Relaxed structures: H3GaNF3

In H3GaNF3, a fraction x of the Ga atoms was replaced by In. Every composition used one cell of 16 atoms with 2 of these sites, and the atoms and the lattice relaxed.

H3GaNF3 (Aem2), relaxed in PBEsol+D3(BJ) (SIESTA):
{"group": "Aem2", "cell": {"a": 5.494, "b": 5.482, "c": 9.289}, "sites": [["F", "4a", 0, 0, 0.3621], ["F", "4b", 0.5, 0, 0.4017], ["F", "4c", 0.2865, 0.25, 0.1902], ["Ga", "4c", 0.2499, 0.25, 0.3919], ["H", "4c", 0.0175, 0.25, 0.6278], ["H", "8d", 0.2824, 0.0941, 0.6446], ["N", "4c", 0.2034, 0.25, 0.5986]]}

H6InGaN2F6 (Cm), relaxed in PBEsol (VASP):
{"group": "Cm", "cell": {"a": 9.742, "b": 5.689, "c": 5.724, "beta": 90.61}, "sites": [["F", "2a", 0.0549, 0, 0.2722], ["F", "2a", 0.0659, 0.5, 0.7321], ["F", "4b", 0.3547, 0.2614, 0.4886], ["F", "4b", 0.3795, 0.2601, 0.0118], ["Ga", "2a", 0.363, 0.5, 0.2499], ["H", "2a", 0.1106, 0, 0.9676], ["H", "2a", 0.1336, 0.5, 0.0317], ["H", "4b", 0.0955, 0.1486, 0.7164], ["H", "4b", 0.1175, 0.3523, 0.2815], ["In", "2a", 0.3559, 0, 0.75], ["N", "2a", 0.1375, 0, 0.792], ["N", "2a", 0.161, 0.5, 0.208]]}

H6InGaN2F6 (Cm), relaxed in PBEsol+D3(BJ) (SIESTA):
{"group": "Cm", "cell": {"a": 9.288, "b": 5.736, "c": 5.727, "beta": 91.52}, "sites": [["F", "2a", 0.0696, 0, 0.2658], ["F", "2a", 0.0765, 0.5, 0.7408], ["F", "4b", 0.3719, 0.2628, 0.4914], ["F", "4b", 0.3835, 0.2588, 0.0131], ["Ga", "2a", 0.3655, 0.5, 0.2496], ["H", "2a", 0.1034, 0, 0.9647], ["H", "2a", 0.1276, 0.5, 0.0327], ["H", "4b", 0.0822, 0.1496, 0.7087], ["H", "4b", 0.1107, 0.3504, 0.2863], ["In", "2a", 0.3534, 0, 0.7491], ["N", "2a", 0.128, 0, 0.7849], ["N", "2a", 0.1564, 0.5, 0.2134]]}

H3InNF3 (Aem2), relaxed in r2SCAN (VASP):
{"group": "Aem2", "cell": {"a": 5.946, "b": 5.928, "c": 9.848}, "sites": [["F", "4a", 0, 0, 0.3707], ["F", "4b", 0.5, 0, 0.3875], ["F", "4c", 0.2626, 0.25, 0.1796], ["H", "4c", 0.0443, 0.25, 0.6321], ["H", "8d", 0.2832, 0.1094, 0.6486], ["In", "4c", 0.2502, 0.25, 0.3876], ["N", "4c", 0.2121, 0.25, 0.6069]]}

H3InNF3 (Aem2), relaxed in PBEsol (VASP):
{"group": "Aem2", "cell": {"a": 5.975, "b": 5.91, "c": 9.886}, "sites": [["F", "4a", 0, 0, 0.3705], ["F", "4b", 0.5, 0, 0.3865], ["F", "4c", 0.256, 0.25, 0.1813], ["H", "4c", 0.0359, 0.25, 0.6304], ["H", "8d", 0.2758, 0.107, 0.6487], ["In", "4c", 0.2495, 0.25, 0.3892], ["N", "4c", 0.206, 0.25, 0.6062]]}

H3InNF3 (Aem2), relaxed in PBEsol+D3(BJ) (SIESTA):
{"group": "Aem2", "cell": {"a": 5.924, "b": 5.991, "c": 9.304}, "sites": [["F", "4a", 0, 0, 0.3696], ["F", "4b", 0.5, 0, 0.3556], ["F", "4c", 0.2411, 0.25, 0.1657], ["H", "4c", 0.0432, 0.25, 0.6387], ["H", "8d", 0.2899, 0.107, 0.6632], ["In", "4c", 0.251, 0.25, 0.3893], ["N", "4c", 0.2197, 0.25, 0.6163]]}
